Relaxed structures: YScInN3

Shear strain was applied to YScInN3 between [11-20] and [0001]. The strain is the decrease of the right angle between them, in hundredths of a radian. Only the atoms relaxed in the strained cells.

YScInN3 (P3m1), +1.2% shear strain between [11-20] and [0001], relaxed in PBE:
6
Lattice="1.6777 0.0101 2.9059 1.6777 0.0101 -2.9059 0.0483 8.0417 0" pbc="T T T"
N 1.689 1.263 -0.969
In 1.707 5.406 -0.969
N 3.37 4.082 0
Sc 0.052 7.98 0
Y 1.688 2.673 0.969
N 1.73 6.802 0.969

YScInN3 (P3m1), +2.4% shear strain between [11-20] and [0001], relaxed in PBE:
6
Lattice="1.6777 0.0201 2.9059 1.6777 0.0201 -2.9059 0.0965 8.0417 0" pbc="T T T"
N 1.7 1.274 -0.969
In 1.736 5.416 -0.968
N 3.384 4.101 -0.001
Sc 0.104 7.98 0.001
Y 1.698 2.683 0.968
N 1.782 6.813 0.969

YScInN3 (P3m1), +3.6% shear strain between [11-20] and [0001], relaxed in PBE:
6
Lattice="1.6777 0.0302 2.9059 1.6777 0.0302 -2.9059 0.1447 8.0417 0" pbc="T T T"
N 1.712 1.285 -0.969
In 1.764 5.425 -0.968
N 3.399 4.121 -0.002
Sc 0.155 7.979 0.002
Y 1.708 2.691 0.968
N 1.835 6.826 0.969
